HfPN3 (Amm2)

HfPN3 was built from TiPN3 (Amm2) by replacing Ti by Hf.

Method
The geometry is from r2SCAN (VASP, 520 eV cutoff) under symmetry constraints. Single-point runs followed with G0W0@PBEsol (VASP). Values from PBEsol (Quantum ESPRESSO) and the machine-learned potential PET-MAD-S 1.6 follow a separate relaxation.

Computing times, on virtual CPUs of a shared Intel Xeon server
Method | k-points | One run
r2SCAN (VASP) | 9×6×6 | not given
PBEsol (Quantum ESPRESSO) | 9×6×6 | 1.9 min on 1 CPU
GLLB-SC (GPAW) | 9×6×6 | not given
HSE06 (PySCF) | 5×3×3 | not given
G0W0@PBEsol (VASP) | 4×3×3 | not given
PET-MAD-S 1.6 | n/a | under 1 s on 1 CPU
One run is the wall time to compute the 5-atom cell from scratch, at fixed geometry with those k-points, plus any analysis of its bands, orbitals and charges, which differs between methods.

The G0W0@PBEsol gap is rough, as its k-mesh is coarse. The formation energy's elemental references include orthorhombic P.

Properties
Property | r2SCAN | G0W0@PBEsol | PBEsol | PET-MAD-S 1.6
Band gap (eV) | 1.22 | 2.02 | 0.78 | n/a
Formation energy (eV/atom) | −1.118 | n/a | −1.005 | −1.077
Volume per atom (Å³) | 14.14 | n/a | 14.30 | 14.25
Bulk modulus (GPa) | 185 | n/a | 176 | n/a
Harmonic-mean electron mass (m_e) | 0.532 | n/a | 0.519 | n/a
Shear modulus (GPa) | 72 | n/a | 65 | n/a
Debye temperature from elasticity (K) | 482 | n/a | 460 | n/a

In r2SCAN the gap is direct; the valence edge is mainly N p.

Stability
At 0 K, PBEsol finds no imaginary vibration at the zone centre, though local-orbital vdW-DF-cx in the program SIESTA finds it unstable, with imaginary vibration at the zone centre (down to 69i cm⁻¹).

Structure
The crystal is orthorhombic, Amm2 (No. 38), with a = 2.963 Å, b = 5.475 Å, c = 8.720 Å. Its sites are N 4e (1/2, 0.252, 0.477), 2a (0, 0, 0.181); P 2b (1/2, 0, 0.072); Hf 2a (0, 0, 0.421). Hf has 5 N at 2.08 to 2.09 Å; P has 4 N at 1.59 to 1.76 Å.